Relaxed structures: ZnSnAs2

In ZnSnAs2, one Zn atom in 8 was replaced by Na, Zr or Hf. All runs used one cell of 32 atoms, in which the atoms and the lattice relaxed.

Na substituting for Zn in ZnSnAs2 (I-42d), 1 in 8, spin-polarized, relaxed in r2SCAN:
{"group": "I-4", "cell": {"a": 8.326, "c": 23.803}, "sites": [["As", "8g", 0.0095, 0.2348, 0.9362], ["As", "8g", 0.0112, 0.7387, 0.1883], ["As", "8g", 0.0127, 0.7537, 0.6806], ["As", "8g", 0.0128, 0.2442, 0.4406], ["Na", "2d", 0, 0.5, 0.75], ["Sn", "4e", 0, 0, 0.252], ["Sn", "4f", 0, 0.5, 0.5042], ["Sn", "8g", 0.2438, 0.747, 0.3761], ["Zn", "2a", 0, 0, 0], ["Zn", "2b", 0, 0, 0.5], ["Zn", "2c", 0, 0.5, 0.25], ["Zn", "8g", 0.244, 0.7464, 0.1232]]}

Na substituting for Zn in ZnSnAs2 (I-42d), 1 in 8, spin-polarized, relaxed in PBEsol:
{"group": "I-4", "cell": {"a": 8.289, "c": 23.747}, "sites": [["As", "8g", 0.0108, 0.2331, 0.9361], ["As", "8g", 0.0123, 0.7375, 0.1885], ["As", "8g", 0.0141, 0.7526, 0.6801], ["As", "8g", 0.0142, 0.2434, 0.4409], ["Na", "2d", 0, 0.5, 0.75], ["Sn", "4e", 0, 0, 0.2522], ["Sn", "4f", 0, 0.5, 0.5046], ["Sn", "8g", 0.2434, 0.7466, 0.3762], ["Zn", "2a", 0, 0, 0], ["Zn", "2b", 0, 0, 0.5], ["Zn", "2c", 0, 0.5, 0.25], ["Zn", "8g", 0.2429, 0.746, 0.1231]]}

Na substituting for Zn in ZnSnAs2 (I-42d), 1 in 8, spin-polarized, relaxed in r2SCAN+rVV10:
{"group": "I-4", "cell": {"a": 8.286, "c": 23.715}, "sites": [["As", "8g", 0.0098, 0.2342, 0.9362], ["As", "8g", 0.0116, 0.7383, 0.1883], ["As", "8g", 0.0131, 0.753, 0.6806], ["As", "8g", 0.0132, 0.244, 0.4407], ["Na", "2d", 0, 0.5, 0.75], ["Sn", "4e", 0, 0, 0.252], ["Sn", "4f", 0, 0.5, 0.5044], ["Sn", "8g", 0.2436, 0.7469, 0.376], ["Zn", "2a", 0, 0, 0], ["Zn", "2b", 0, 0, 0.5], ["Zn", "2c", 0, 0.5, 0.25], ["Zn", "8g", 0.2437, 0.7463, 0.1232]]}

Zr substituting for Zn in ZnSnAs2 (I-42d), 1 in 8, relaxed in r2SCAN:
{"group": "I-4", "cell": {"a": 8.369, "c": 23.715}, "sites": [["As", "8g", 0.0109, 0.7375, 0.1877], ["As", "8g", 0.0124, 0.2369, 0.9381], ["As", "8g", 0.0127, 0.2404, 0.439], ["As", "8g", 0.0142, 0.7439, 0.6822], ["Sn", "4e", 0, 0, 0.2505], ["Sn", "4f", 0, 0.5, 0.5013], ["Sn", "8g", 0.2447, 0.2505, 0.1231], ["Zn", "2a", 0, 0, 0], ["Zn", "2b", 0, 0, 0.5], ["Zn", "2c", 0, 0.5, 0.25], ["Zn", "8g", 0.24, 0.7491, 0.1226], ["Zr", "2d", 0, 0.5, 0.75]]}

Zr substituting for Zn in ZnSnAs2 (I-42d), 1 in 8, relaxed in PBEsol:
{"group": "I-4", "cell": {"a": 8.335, "c": 23.607}, "sites": [["As", "8g", 0.012, 0.7365, 0.1879], ["As", "8g", 0.0133, 0.2389, 0.4388], ["As", "8g", 0.0142, 0.2359, 0.9382], ["As", "8g", 0.0159, 0.7426, 0.682], ["Sn", "4e", 0, 0, 0.2506], ["Sn", "4f", 0, 0.5, 0.5011], ["Sn", "8g", 0.2445, 0.2494, 0.1231], ["Zn", "2a", 0, 0, 0], ["Zn", "2b", 0, 0, 0.5], ["Zn", "2c", 0, 0.5, 0.25], ["Zn", "8g", 0.2396, 0.7487, 0.1226], ["Zr", "2d", 0, 0.5, 0.75]]}

Zr substituting for Zn in ZnSnAs2 (I-42d), 1 in 8, relaxed in r2SCAN+rVV10:
{"group": "I-4", "cell": {"a": 8.33, "c": 23.615}, "sites": [["As", "8g", 0.0112, 0.7373, 0.1878], ["As", "8g", 0.0125, 0.2365, 0.938], ["As", "8g", 0.0129, 0.2403, 0.4391], ["As", "8g", 0.015, 0.744, 0.682], ["Sn", "4e", 0, 0, 0.2505], ["Sn", "4f", 0, 0.5, 0.5015], ["Sn", "8g", 0.2447, 0.2507, 0.1231], ["Zn", "2a", 0, 0, 0], ["Zn", "2b", 0, 0, 0.5], ["Zn", "2c", 0, 0.5, 0.25], ["Zn", "8g", 0.2396, 0.7489, 0.1225], ["Zr", "2d", 0, 0.5, 0.75]]}

Hf substituting for Zn in ZnSnAs2 (I-42d), 1 in 8, relaxed in r2SCAN:
{"group": "I-4", "cell": {"a": 8.373, "c": 23.68}, "sites": [["As", "8g", 0.0101, 0.7378, 0.1878], ["As", "8g", 0.013, 0.2395, 0.4385], ["As", "8g", 0.0133, 0.7406, 0.6826], ["As", "8g", 0.0135, 0.2372, 0.9384], ["Hf", "2d", 0, 0.5, 0.75], ["Sn", "4e", 0, 0, 0.2507], ["Sn", "4f", 0, 0.5, 0.5007], ["Sn", "8g", 0.2444, 0.249, 0.1228], ["Zn", "2a", 0, 0, 0], ["Zn", "2b", 0, 0, 0.5], ["Zn", "2c", 0, 0.5, 0.25], ["Zn", "8g", 0.24, 0.7498, 0.1231]]}

Hf substituting for Zn in ZnSnAs2 (I-42d), 1 in 8, relaxed in PBEsol:
{"group": "I-4", "cell": {"a": 8.337, "c": 23.577}, "sites": [["As", "8g", 0.0115, 0.7366, 0.1879], ["As", "8g", 0.0136, 0.2382, 0.4384], ["As", "8g", 0.0151, 0.2363, 0.9385], ["As", "8g", 0.0152, 0.7403, 0.6824], ["Hf", "2d", 0, 0.5, 0.75], ["Sn", "4e", 0, 0, 0.2507], ["Sn", "4f", 0, 0.5, 0.5005], ["Sn", "8g", 0.2444, 0.2484, 0.1229], ["Zn", "2a", 0, 0, 0], ["Zn", "2b", 0, 0, 0.5], ["Zn", "2c", 0, 0.5, 0.25], ["Zn", "8g", 0.2397, 0.7493, 0.123]]}

Hf substituting for Zn in ZnSnAs2 (I-42d), 1 in 8, relaxed in r2SCAN+rVV10:
{"group": "I-4", "cell": {"a": 8.336, "c": 23.571}, "sites": [["As", "8g", 0.0104, 0.7376, 0.1879], ["As", "8g", 0.0133, 0.2393, 0.4385], ["As", "8g", 0.0138, 0.2369, 0.9384], ["As", "8g", 0.0139, 0.7408, 0.6824], ["Hf", "2d", 0, 0.5, 0.75], ["Sn", "4e", 0, 0, 0.2508], ["Sn", "4f", 0, 0.5, 0.5008], ["Sn", "8g", 0.2444, 0.2491, 0.1228], ["Zn", "2a", 0, 0, 0], ["Zn", "2b", 0, 0, 0.5], ["Zn", "2c", 0, 0.5, 0.25], ["Zn", "8g", 0.2397, 0.7497, 0.1231]]}
